Relaxed structures: HfZrN2

In HfZrN2, every Hf atom was replaced by Ti or Mo. Each began in the structure of HfZrN2, and the atoms and the lattice relaxed within its symmetry.

MoZrN2 (P-6m2), held on the lattice of HfZrN2, relaxed in PBE (Quantum ESPRESSO):
{"group": "P-6m2", "cell": {"a": 3.174, "c": 5.472}, "sites": [["Mo", "1d", "1/3", "2/3", 0.5], ["N", "2i", "2/3", "1/3", 0.2635], ["Zr", "1a", 0, 0, 0]]}
